Relaxed structures: TaMo3Se8

In TaMo3Se8, every Se atom was replaced by S or Te. Each began in the structure of TaMo3Se8, and the atoms and the lattice relaxed within its symmetry.

TaMo3Se8 (Imm2), relaxed in r2SCAN+rVV10 (VASP):
{"group": "Imm2", "cell": {"a": 3.35, "b": 25.942, "c": 5.81}, "sites": [["Mo", "2a", 0, 0, 0.6648], ["Mo", "4d", 0, 0.25, 0.3333], ["Se", "4d", 0, 0.0648, 0.336], ["Se", "4d", 0, 0.1866, 0.6665], ["Se", "4d", 0, 0.3133, 0.6667], ["Se", "4d", 0, 0.4363, 0.3302], ["Ta", "2b", 0, 0.5, 0.6698]]}

TaMo3Se8 (Imm2), relaxed in rev-vdW-DF2 (VASP):
{"group": "Imm2", "cell": {"a": 3.342, "b": 25.767, "c": 5.797}, "sites": [["Mo", "2a", 0, 0, 0.6659], ["Mo", "4d", 0, 0.25, 0.3334], ["Se", "4d", 0, 0.0659, 0.3364], ["Se", "4d", 0, 0.1855, 0.6665], ["Se", "4d", 0, 0.3145, 0.6668], ["Se", "4d", 0, 0.435, 0.3299], ["Ta", "2b", 0, 0.5, 0.668]]}

TaMo3S8 (Imm2), relaxed in r2SCAN+rVV10 (VASP):
{"group": "Imm2", "cell": {"a": 3.219, "b": 24.552, "c": 5.577}, "sites": [["Mo", "2a", 0, 0, 0.6652], ["Mo", "4d", 0, 0.25, 0.3334], ["S", "4d", 0, 0.064, 0.3363], ["S", "4d", 0, 0.1873, 0.6667], ["S", "4d", 0, 0.3127, 0.6669], ["S", "4d", 0, 0.437, 0.3294], ["Ta", "2b", 0, 0.5, 0.6694]]}

TaMo3S8 (Imm2), relaxed in rev-vdW-DF2 (VASP):
{"group": "Imm2", "cell": {"a": 3.21, "b": 24.371, "c": 5.564}, "sites": [["Mo", "2a", 0, 0, 0.6657], ["Mo", "4d", 0, 0.25, 0.3335], ["S", "4d", 0, 0.065, 0.3367], ["S", "4d", 0, 0.1863, 0.6666], ["S", "4d", 0, 0.3137, 0.6669], ["S", "4d", 0, 0.4358, 0.3291], ["Ta", "2b", 0, 0.5, 0.6684]]}

TaMo3Te8 (Imm2), relaxed in rev-vdW-DF2 (VASP):
{"group": "Imm2", "cell": {"a": 3.578, "b": 27.672, "c": 6.191}, "sites": [["Mo", "2a", 0, 0, 0.6569], ["Mo", "4d", 0, 0.25, 0.333], ["Ta", "2b", 0, 0.5, 0.6775], ["Te", "4d", 0, 0.0679, 0.3361], ["Te", "4d", 0, 0.185, 0.6667], ["Te", "4d", 0, 0.315, 0.6662], ["Te", "4d", 0, 0.4356, 0.3307]]}

TaMo3S8 (Imm2), held on the lattice of TaMo3Se8, relaxed in r2SCAN+rVV10 (VASP):
{"group": "Imm2", "cell": {"a": 3.35, "b": 25.938, "c": 5.81}, "sites": [["Mo", "2a", 0, 0, 0.6654], ["Mo", "4d", 0, 0.25, 0.3328], ["S", "4d", 0, 0.0591, 0.3369], ["S", "4d", 0, 0.1919, 0.666], ["S", "4d", 0, 0.3081, 0.6661], ["S", "4d", 0, 0.4419, 0.3302], ["Ta", "2b", 0, 0.5, 0.6706]]}

TaMo3S8 (Imm2), held on the lattice of TaMo3Se8, relaxed in rev-vdW-DF2 (VASP):
{"group": "Imm2", "cell": {"a": 3.342, "b": 25.767, "c": 5.797}, "sites": [["Mo", "2a", 0, 0, 0.6657], ["Mo", "4d", 0, 0.25, 0.3328], ["S", "4d", 0, 0.06, 0.3373], ["S", "4d", 0, 0.1911, 0.6661], ["S", "4d", 0, 0.3089, 0.6662], ["S", "4d", 0, 0.441, 0.3298], ["Ta", "2b", 0, 0.5, 0.6698]]}
